Relaxed structures: Zn4OTe3

Biaxial strain was applied to Zn4OTe3 in the (001) plane. Positive strain is tensile. Indices refer to the conventional cell of the ordered crystal (P-43m). The atoms and the rest of the lattice relaxed, so that the only stress is the imposed one.

Zn4OTe3 (P-43m), relaxed in PBEsol (our DFT code):
{"group": "P-43m", "cell": {"a": 5.685}, "sites": [["O", "1a", 0, 0, 0], ["Te", "3c", 0, 0.5, 0.5], ["Zn", "4e", 0.2093, 0.2093, 0.2093]]}

Zn4OTe3 (P-43m), relaxed in vdW-DF3-opt2 (Quantum ESPRESSO):
{"group": "P-43m", "cell": {"a": 5.717}, "sites": [["O", "1a", 0, 0, 0], ["Te", "3c", 0, 0.5, 0.5], ["Zn", "4e", 0.2101, 0.2101, 0.2101]]}

Zn4OTe3 (P-43m), relaxed in AM05 (VASP):
{"group": "P-43m", "cell": {"a": 5.706}, "sites": [["O", "1a", 0, 0, 0], ["Te", "3c", 0, 0.5, 0.5], ["Zn", "4e", 0.2103, 0.2103, 0.2103]]}

Zn4OTe3 (P-43m), relaxed in TM (VASP):
{"group": "P-43m", "cell": {"a": 5.681}, "sites": [["O", "1a", 0, 0, 0], ["Te", "3c", 0, 0.5, 0.5], ["Zn", "4e", 0.2094, 0.2094, 0.2094]]}

Zn4OTe3 (P-43m), relaxed in r2SCAN+SOC (our DFT code):
{"group": "P-43m", "cell": {"a": 5.725}, "sites": [["O", "1a", 0, 0, 0], ["Te", "3c", 0, 0.5, 0.5], ["Zn", "4e", 0.2096, 0.2096, 0.2096]]}

Zn4OTe3 (P-43m), relaxed in HSE06 (our DFT code):
{"group": "P-43m", "cell": {"a": 5.747}, "sites": [["O", "1a", 0, 0, 0], ["Te", "3c", 0, 0.5, 0.5], ["Zn", "4e", 0.2098, 0.2098, 0.2098]]}

Zn4OTe3 (P-43m), relaxed in optB88-vdW (CP2K) (doubtful: the differences between the cells may be largely numerical noise or rounding):
{"group": "P-43m", "cell": {"a": 5.809}, "sites": [["O", "1a", 0, 0, 0], ["Te", "3c", 0, 0.5, 0.5], ["Zn", "4e", 0.2076, 0.2076, 0.2076]]}

Zn4OTe3 (P-43m), -1.5% biaxial strain in the (001) plane, relaxed in r2SCAN (our DFT code):
{"group": "P-42m", "cell": {"a": 5.638, "c": 5.828}, "sites": [["O", "1a", 0, 0, 0], ["Te", "1d", 0.5, 0.5, 0], ["Te", "2f", 0, 0.5, 0.5], ["Zn", "4n", 0.2091, 0.2091, 0.2104]]}

Zn4OTe3 (P-43m), -1.5% biaxial strain in the (001) plane, relaxed in PBEsol (our DFT code):
{"group": "P-42m", "cell": {"a": 5.6, "c": 5.802}, "sites": [["O", "1a", 0, 0, 0], ["Te", "1d", 0.5, 0.5, 0], ["Te", "2f", 0, 0.5, 0.5], ["Zn", "4n", 0.2088, 0.2088, 0.2101]]}

Zn4OTe3 (P-43m), -1.5% biaxial strain in the (001) plane, relaxed in AM05 (VASP):
{"group": "P-42m", "cell": {"a": 5.621, "c": 5.821}, "sites": [["O", "1a", 0, 0, 0], ["Te", "1d", 0.5, 0.5, 0], ["Te", "2f", 0, 0.5, 0.5], ["Zn", "4n", 0.2097, 0.2097, 0.2109]]}

Zn4OTe3 (P-43m), -1.5% biaxial strain in the (001) plane, relaxed in r2SCAN+SOC (our DFT code):
{"group": "P-42m", "cell": {"a": 5.639, "c": 5.83}, "sites": [["O", "1a", 0, 0, 0], ["Te", "1d", 0.5, 0.5, 0], ["Te", "2f", 0, 0.5, 0.5], ["Zn", "4n", 0.209, 0.209, 0.2103]]}

Zn4OTe3 (P-43m), -1.5% biaxial strain in the (001) plane, relaxed in HSE06 (our DFT code):
{"group": "P-42m", "cell": {"a": 5.661, "c": 5.843}, "sites": [["O", "1a", 0, 0, 0], ["Te", "1d", 0.5, 0.5, 0], ["Te", "2f", 0, 0.5, 0.5], ["Zn", "4n", 0.2092, 0.2092, 0.2106]]}

Zn4OTe3 (P-43m), -1.5% biaxial strain in the (001) plane, relaxed in optB88-vdW (CP2K) (doubtful: the differences between the cells may be largely numerical noise or rounding):
{"group": "P-42m", "cell": {"a": 5.722, "c": 5.922}, "sites": [["O", "1a", 0, 0, 0], ["Te", "1d", 0.5, 0.5, 0], ["Te", "2f", 0, 0.5, 0.5], ["Zn", "4n", 0.2099, 0.2099, 0.208]]}

Zn4OTe3 (P-43m), +1.5% biaxial strain in the (001) plane, relaxed in r2SCAN (our DFT code):
{"group": "P-42m", "cell": {"a": 5.81, "c": 5.62}, "sites": [["O", "1a", 0, 0, 0], ["Te", "1d", 0.5, 0.5, 0], ["Te", "2f", 0, 0.5, 0.5], ["Zn", "4n", 0.2101, 0.2101, 0.2088]]}

Zn4OTe3 (P-43m), +1.5% biaxial strain in the (001) plane, relaxed in PBEsol (our DFT code):
{"group": "P-42m", "cell": {"a": 5.77, "c": 5.568}, "sites": [["O", "1a", 0, 0, 0], ["Te", "1d", 0.5, 0.5, 0], ["Te", "2f", 0, 0.5, 0.5], ["Zn", "4n", 0.2098, 0.2098, 0.2084]]}

Zn4OTe3 (P-43m), +1.5% biaxial strain in the (001) plane, relaxed in AM05 (VASP):
{"group": "P-42m", "cell": {"a": 5.792, "c": 5.594}, "sites": [["O", "1a", 0, 0, 0], ["Te", "1d", 0.5, 0.5, 0], ["Te", "2f", 0, 0.5, 0.5], ["Zn", "4n", 0.2107, 0.2107, 0.2094]]}

Zn4OTe3 (P-43m), +1.5% biaxial strain in the (001) plane, relaxed in r2SCAN+SOC (our DFT code):
{"group": "P-42m", "cell": {"a": 5.811, "c": 5.619}, "sites": [["O", "1a", 0, 0, 0], ["Te", "1d", 0.5, 0.5, 0], ["Te", "2f", 0, 0.5, 0.5], ["Zn", "4n", 0.21, 0.21, 0.2086]]}

Zn4OTe3 (P-43m), +1.5% biaxial strain in the (001) plane, relaxed in HSE06 (our DFT code):
{"group": "P-42m", "cell": {"a": 5.834, "c": 5.649}, "sites": [["O", "1a", 0, 0, 0], ["Te", "1d", 0.5, 0.5, 0], ["Te", "2f", 0, 0.5, 0.5], ["Zn", "4n", 0.2103, 0.2103, 0.2089]]}

Zn4OTe3 (P-43m), +1.5% biaxial strain in the (001) plane, relaxed in optB88-vdW (CP2K) (doubtful: the differences between the cells may be largely numerical noise or rounding):
{"group": "P-42m", "cell": {"a": 5.897, "c": 5.695}, "sites": [["O", "1a", 0, 0, 0], ["Te", "1d", 0.5, 0.5, 0], ["Te", "2f", 0, 0.5, 0.5], ["Zn", "4n", 0.2076, 0.2076, 0.2094]]}

Zn4OTe3 (P-43m), +3% biaxial strain in the (001) plane, relaxed in r2SCAN (our DFT code):
{"group": "P-42m", "cell": {"a": 5.896, "c": 5.512}, "sites": [["O", "1a", 0, 0, 0], ["Te", "1d", 0.5, 0.5, 0], ["Te", "2f", 0, 0.5, 0.5], ["Zn", "4n", 0.2104, 0.2104, 0.2075]]}

Zn4OTe3 (P-43m), +3% biaxial strain in the (001) plane, relaxed in PBEsol (our DFT code):
{"group": "P-42m", "cell": {"a": 5.856, "c": 5.457}, "sites": [["O", "1a", 0, 0, 0], ["Te", "1d", 0.5, 0.5, 0], ["Te", "2f", 0, 0.5, 0.5], ["Zn", "4n", 0.2102, 0.2102, 0.2072]]}

Zn4OTe3 (P-43m), +3% biaxial strain in the (001) plane, relaxed in vdW-DF3-opt2 (Quantum ESPRESSO):
{"group": "P-42m", "cell": {"a": 5.888, "c": 5.499}, "sites": [["O", "1a", 0, 0, 0], ["Te", "1d", 0.5, 0.5, 0], ["Te", "2f", 0, 0.5, 0.5], ["Zn", "4n", 0.2108, 0.2108, 0.2083]]}

Zn4OTe3 (P-43m), +3% biaxial strain in the (001) plane, relaxed in AM05 (VASP):
{"group": "P-42m", "cell": {"a": 5.878, "c": 5.488}, "sites": [["O", "1a", 0, 0, 0], ["Te", "1d", 0.5, 0.5, 0], ["Te", "2f", 0, 0.5, 0.5], ["Zn", "4n", 0.2111, 0.2111, 0.2082]]}

Zn4OTe3 (P-43m), +3% biaxial strain in the (001) plane, relaxed in r2SCAN+SOC (our DFT code):
{"group": "P-42m", "cell": {"a": 5.896, "c": 5.514}, "sites": [["O", "1a", 0, 0, 0], ["Te", "1d", 0.5, 0.5, 0], ["Te", "2f", 0, 0.5, 0.5], ["Zn", "4n", 0.2103, 0.2103, 0.2074]]}

Zn4OTe3 (P-43m), +3% biaxial strain in the (001) plane, relaxed in HSE06 (our DFT code):
{"group": "P-42m", "cell": {"a": 5.92, "c": 5.547}, "sites": [["O", "1a", 0, 0, 0], ["Te", "1d", 0.5, 0.5, 0], ["Te", "2f", 0, 0.5, 0.5], ["Zn", "4n", 0.2108, 0.2108, 0.208]]}

Zn4OTe3 (P-43m), +3% biaxial strain in the (001) plane, relaxed in optB88-vdW (CP2K) (doubtful: the differences between the cells may be largely numerical noise or rounding):
{"group": "P-42m", "cell": {"a": 5.984, "c": 5.571}, "sites": [["O", "1a", 0, 0, 0], ["Te", "1d", 0.5, 0.5, 0], ["Te", "2f", 0, 0.5, 0.5], ["Zn", "4n", 0.2088, 0.2088, 0.2049]]}

Zn4OTe3 (P-43m), +3% biaxial strain in the (001) plane, other dimensions held, relaxed in r2SCAN (our DFT code):
{"group": "P-42m", "cell": {"a": 5.896, "c": 5.724}, "sites": [["O", "1a", 0, 0, 0], ["Te", "1d", 0.5, 0.5, 0], ["Te", "2f", 0, 0.5, 0.5], ["Zn", "4n", 0.2103, 0.2103, 0.2092]]}

Zn4OTe3 (P-43m), +3% biaxial strain in the (001) plane, other dimensions held, relaxed in PBEsol (our DFT code):
{"group": "P-42m", "cell": {"a": 5.856, "c": 5.685}, "sites": [["O", "1a", 0, 0, 0], ["Te", "1d", 0.5, 0.5, 0], ["Te", "2f", 0, 0.5, 0.5], ["Zn", "4n", 0.2099, 0.2099, 0.209]]}

Zn4OTe3 (P-43m), +3% biaxial strain in the (001) plane, other dimensions held, relaxed in AM05 (VASP):
{"group": "P-42m", "cell": {"a": 5.878, "c": 5.707}, "sites": [["O", "1a", 0, 0, 0], ["Te", "1d", 0.5, 0.5, 0], ["Te", "2f", 0, 0.5, 0.5], ["Zn", "4n", 0.2111, 0.2111, 0.2102]]}

Zn4OTe3 (P-43m), +3% biaxial strain in the (001) plane, other dimensions held, relaxed in r2SCAN+SOC (our DFT code):
{"group": "P-42m", "cell": {"a": 5.896, "c": 5.725}, "sites": [["O", "1a", 0, 0, 0], ["Te", "1d", 0.5, 0.5, 0], ["Te", "2f", 0, 0.5, 0.5], ["Zn", "4n", 0.2101, 0.2101, 0.209]]}

Zn4OTe3 (P-43m), +3% biaxial strain in the (001) plane, other dimensions held, relaxed in HSE06 (our DFT code):
{"group": "P-42m", "cell": {"a": 5.92, "c": 5.747}, "sites": [["O", "1a", 0, 0, 0], ["Te", "1d", 0.5, 0.5, 0], ["Te", "2f", 0, 0.5, 0.5], ["Zn", "4n", 0.2106, 0.2106, 0.2094]]}

Zn4OTe3 (P-43m), +3% biaxial strain in the (001) plane, other dimensions held, relaxed in optB88-vdW (CP2K) (doubtful: the differences between the cells may be largely numerical noise or rounding):
{"group": "P-42m", "cell": {"a": 5.984, "c": 5.809}, "sites": [["O", "1a", 0, 0, 0], ["Te", "1d", 0.5, 0.5, 0], ["Te", "2f", 0, 0.5, 0.5], ["Zn", "4n", 0.2083, 0.2083, 0.2062]]}
